Relaxed structures: Sr3Ti2O7

In Sr3Ti2O7, one Sr atom in 6 (12-fold site) was replaced by Ca, Y or La. All runs used one cell of 24 atoms, in which the atoms and the lattice relaxed.

Ca substituting for Sr (12-fold site) in Sr3Ti2O7 (I4/mmm), 1 in 6, relaxed in PBE (Quantum ESPRESSO):
{"group": "Cmmm", "cell": {"a": 5.547, "b": 20.411, "c": 5.547}, "sites": [["Ca", "2b", 0, 0.5, 0], ["O", "2a", 0, 0, 0], ["O", "2c", 0, 0.5, 0.5], ["O", "4i", 0, 0.1935, 0], ["O", "4j", 0, 0.3064, 0.5], ["O", "16r", 0.2489, 0.4048, 0.2489], ["Sr", "2d", 0, 0, 0.5], ["Sr", "4i", 0, 0.3161, 0], ["Sr", "4j", 0, 0.1843, 0.5], ["Ti", "4i", 0, 0.097, 0], ["Ti", "4j", 0, 0.403, 0.5]]}

Y substituting for Sr (12-fold site) in Sr3Ti2O7 (I4/mmm), 1 in 6, spin-polarized, relaxed in PBE (Quantum ESPRESSO):
24
Lattice="-3.9265 3.9402 0 -3.9109 -3.9246 0 1.9554 1.9623 10.2168" pbc="T T T"
Sr -5.783 -2.017 0.015
O -0.327 -0.299 0.015
O -3.904 0.322 0.015
Y -5.652 1.808 0.015
O -3.621 -1.952 1.644
O -5.898 -0.146 1.782
Ti -3.901 0.012 1.998
Ti -0.017 0.003 1.99
O -1.977 0.235 2.111
O -4.165 1.979 2.09
Sr -2.04 -1.929 3.786
Sr -2.029 2.044 3.802
O -4.058 -0.159 3.953
O 0.1 0.136 3.951
O -1.856 -1.826 6.296
O -2.103 1.803 6.293
Sr -3.984 0.082 6.445
Sr -0.084 0.033 6.461
O -0.021 2.197 8.135
Ti -1.946 1.974 8.249
O -2.209 3.941 8.156
Ti -1.972 -1.959 8.257
O -3.943 1.816 8.465
O -1.666 0.01 8.603

La substituting for Sr (12-fold site) in Sr3Ti2O7 (I4/mmm), 1 in 6, spin-polarized, relaxed in PBE (Quantum ESPRESSO):
{"group": "Cmmm", "cell": {"a": 5.575, "b": 20.438, "c": 5.576}, "sites": [["La", "2b", 0, 0.5, 0], ["O", "2a", 0, 0, 0], ["O", "2c", 0, 0.5, 0.5], ["O", "4i", 0, 0.1942, 0], ["O", "4j", 0, 0.3055, 0.5], ["O", "16r", 0.2468, 0.4056, 0.2469], ["Sr", "2d", 0, 0, 0.5], ["Sr", "4i", 0, 0.3156, 0], ["Sr", "4j", 0, 0.1837, 0.5], ["Ti", "4i", 0, 0.0983, 0], ["Ti", "4j", 0, 0.4017, 0.5]]}
